Relaxed structures: Ge

Films of Ge with (11-20) faces were cut to different thicknesses. Hydrogen caps every broken bond. The in-plane lattice was held at the bulk's, and all atoms relaxed.

The (11-20) surface of Ge (R-3), 6.2 Å film, hydrogen-capped, relaxed in PBEsol (GPAW):
18
Lattice="5.863 0 0 -1.9543 5.6937 0 0 0 21.0405" pbc="T T F"
H 1.229 0.081 6.599
H 0.001 2.036 7.406
H 3.928 1.506 7.56
H 2.157 3.305 7.752
Ge -0.489 5.304 8.07
Ge 0.671 3.181 8.221
Ge 3.401 0.901 8.911
Ge 3.416 5.163 9.541
Ge 3.635 2.863 10.424
Ge 0.274 2.831 10.616
Ge 0.492 0.531 11.5
Ge 0.508 4.793 12.13
Ge 3.238 2.512 12.819
Ge 4.398 0.39 12.971
H 1.752 2.389 13.288
H -0.019 4.187 13.48
H 3.908 3.658 13.634
H 2.68 5.612 14.442

The (11-20) surface of Ge (R-3), 11.1 Å film, hydrogen-capped, relaxed in PBEsol (GPAW):
26
Lattice="5.863 0 0 -1.9543 5.6937 0 0 0 25.9715" pbc="T T F"
H 1.204 0.112 6.651
H 0.018 2.072 7.299
H 3.962 1.527 7.587
H 2.179 3.334 7.722
Ge -0.478 5.314 8.11
Ge 0.685 3.183 8.163
Ge 3.427 0.9 8.931
Ge 3.431 5.171 9.611
Ge 3.656 2.853 10.47
Ge 0.312 2.827 10.561
Ge 0.57 0.567 11.546
Ge 0.583 4.796 12.038
Ge 3.35 2.52 12.913
Ge 4.467 0.327 13.059
Ge -0.583 3.744 13.933
Ge 1.385 2.28 14.426
Ge 1.643 0.02 15.411
Ge 2.207 5.688 15.502
Ge 2.432 3.37 16.36
Ge 4.391 1.946 17.041
Ge -0.685 5.358 17.809
Ge 0.478 3.227 17.861
H 3.684 5.207 18.25
H 3.855 1.32 18.384
H 1.936 0.774 18.672
H 0.75 2.735 19.321

The (11-20) surface of Ge (R-3), 16.0 Å film, hydrogen-capped, relaxed in PBEsol (GPAW):
34
Lattice="5.863 0 0 -1.9543 5.6937 0 0 0 30.9024" pbc="T T F"
H 1.206 0.129 6.647
H 0.01 2.079 7.287
H 3.959 1.538 7.601
H 2.174 3.335 7.714
Ge -0.48 5.319 8.104
Ge 0.679 3.187 8.151
Ge 3.422 0.902 8.94
Ge 3.43 5.17 9.607
Ge 0.307 2.831 10.55
Ge 3.65 2.855 10.482
Ge 0.584 0.574 11.529
Ge 0.581 4.788 12.041
Ge 3.349 2.519 12.934
Ge 4.476 0.322 13.023
Ge -0.571 3.73 13.948
Ge 1.398 2.288 14.494
Ge 1.665 0.002 15.439
Ge 2.244 5.691 15.463
Ge 2.51 3.406 16.408
Ge 4.479 1.964 16.954
Ge -0.568 5.372 17.879
Ge 0.56 3.174 17.969
Ge 3.328 0.905 18.861
Ge 3.325 5.119 19.374
Ge 0.258 2.839 20.42
Ge 3.602 2.862 20.353
Ge 0.478 0.524 21.296
Ge 0.487 4.792 21.963
Ge 4.389 0.374 22.799
Ge 3.23 2.507 22.751
H 1.735 2.359 23.188
H -0.051 4.156 23.301
H 3.899 3.615 23.616
H 2.703 5.565 24.255
